Relaxed structures: NbPd3

In NbPd3, one Pd atom in 27 (site 2 of 2) was replaced by Li or Zn. All runs used one cell of 36 atoms, in which the atoms and the lattice relaxed.

Li substituting for Pd (site 2 of 2) in NbPd3 (I4/mmm), 1 in 27, relaxed in r2SCAN:
{"group": "I-4m2", "cell": {"a": 11.651, "c": 8.075}, "sites": [["Li", "2b", 0, 0, 0.5], ["Nb", "2c", 0, 0.5, 0.25], ["Nb", "8h", 0.1666, 0.3334, 0.75], ["Nb", "8i", 0, 0.1704, 0.2449], ["Pd", "2a", 0, 0, 0], ["Pd", "2d", 0, 0.5, 0.75], ["Pd", "8g", 0.1631, 0.1631, 0.5], ["Pd", "8g", 0.1674, 0.1674, 0], ["Pd", "8h", 0.1669, 0.3331, 0.25], ["Pd", "8i", 0, 0.1606, 0.7484], ["Pd", "8i", 0, 0.3321, 0.5017], ["Pd", "8i", 0, 0.3334, 0.9995]]}

Li substituting for Pd (site 2 of 2) in NbPd3 (I4/mmm), 1 in 27, relaxed in PBEsol:
{"group": "I-4m2", "cell": {"a": 11.582, "c": 8.011}, "sites": [["Li", "2c", 0, 0.5, 0.25], ["Nb", "2a", 0, 0, 0], ["Nb", "8g", 0.1667, 0.1667, 0.5], ["Nb", "8i", 0, 0.3298, 0.9952], ["Pd", "2b", 0, 0, 0.5], ["Pd", "2d", 0, 0.5, 0.75], ["Pd", "8g", 0.1669, 0.1669, 0], ["Pd", "8h", 0.1633, 0.3367, 0.25], ["Pd", "8h", 0.1674, 0.3326, 0.75], ["Pd", "8i", 0, 0.1667, 0.7498], ["Pd", "8i", 0, 0.1678, 0.2514], ["Pd", "8i", 0, 0.3387, 0.4987]]}

Li substituting for Pd (site 2 of 2) in NbPd3 (I4/mmm), 1 in 27, relaxed in HSE06:
{"group": "I-4m2", "cell": {"a": 11.609, "c": 8.058}, "sites": [["Li", "2b", 0, 0, 0.5], ["Nb", "2c", 0, 0.5, 0.25], ["Nb", "8h", 0.1665, 0.3335, 0.75], ["Nb", "8i", 0, 0.1709, 0.2442], ["Pd", "2a", 0, 0, 0], ["Pd", "2d", 0, 0.5, 0.75], ["Pd", "8g", 0.1628, 0.1628, 0.5], ["Pd", "8g", 0.1676, 0.1676, 0], ["Pd", "8h", 0.1669, 0.3331, 0.25], ["Pd", "8i", 0, 0.16, 0.7488], ["Pd", "8i", 0, 0.3322, 0.5019], ["Pd", "8i", 0, 0.3334, 0.9995]]}

Zn substituting for Pd (site 2 of 2) in NbPd3 (I4/mmm), 1 in 27, relaxed in r2SCAN:
{"group": "I-4m2", "cell": {"a": 11.648, "c": 8.095}, "sites": [["Nb", "2c", 0, 0.5, 0.25], ["Nb", "8h", 0.1664, 0.3336, 0.75], ["Nb", "8i", 0, 0.1712, 0.2435], ["Pd", "2a", 0, 0, 0], ["Pd", "2d", 0, 0.5, 0.75], ["Pd", "8g", 0.1632, 0.1632, 0.5], ["Pd", "8g", 0.168, 0.168, 0], ["Pd", "8h", 0.1669, 0.3331, 0.25], ["Pd", "8i", 0, 0.1612, 0.7486], ["Pd", "8i", 0, 0.333, 0.9987], ["Pd", "8i", 0, 0.3331, 0.5012], ["Zn", "2b", 0, 0, 0.5]]}

Zn substituting for Pd (site 2 of 2) in NbPd3 (I4/mmm), 1 in 27, relaxed in PBEsol:
{"group": "I-4m2", "cell": {"a": 11.582, "c": 8.028}, "sites": [["Nb", "2c", 0, 0.5, 0.25], ["Nb", "8h", 0.1665, 0.3335, 0.75], ["Nb", "8i", 0, 0.171, 0.2438], ["Pd", "2a", 0, 0, 0], ["Pd", "2d", 0, 0.5, 0.75], ["Pd", "8g", 0.1633, 0.1633, 0.5], ["Pd", "8g", 0.1679, 0.1679, 0], ["Pd", "8h", 0.1669, 0.3331, 0.25], ["Pd", "8i", 0, 0.1618, 0.7489], ["Pd", "8i", 0, 0.333, 0.9989], ["Pd", "8i", 0, 0.333, 0.501], ["Zn", "2b", 0, 0, 0.5]]}

Zn substituting for Pd (site 2 of 2) in NbPd3 (I4/mmm), 1 in 27, relaxed in HSE06:
{"group": "I-4m2", "cell": {"a": 11.61, "c": 8.079}, "sites": [["Nb", "2c", 0, 0.5, 0.25], ["Nb", "8h", 0.1663, 0.3337, 0.75], ["Nb", "8i", 0, 0.172, 0.2422], ["Pd", "2a", 0, 0, 0], ["Pd", "2d", 0, 0.5, 0.75], ["Pd", "8g", 0.1631, 0.1631, 0.5], ["Pd", "8g", 0.1681, 0.1681, 0], ["Pd", "8h", 0.167, 0.333, 0.25], ["Pd", "8i", 0, 0.1608, 0.749], ["Pd", "8i", 0, 0.333, 0.5013], ["Pd", "8i", 0, 0.3331, 0.9986], ["Zn", "2b", 0, 0, 0.5]]}
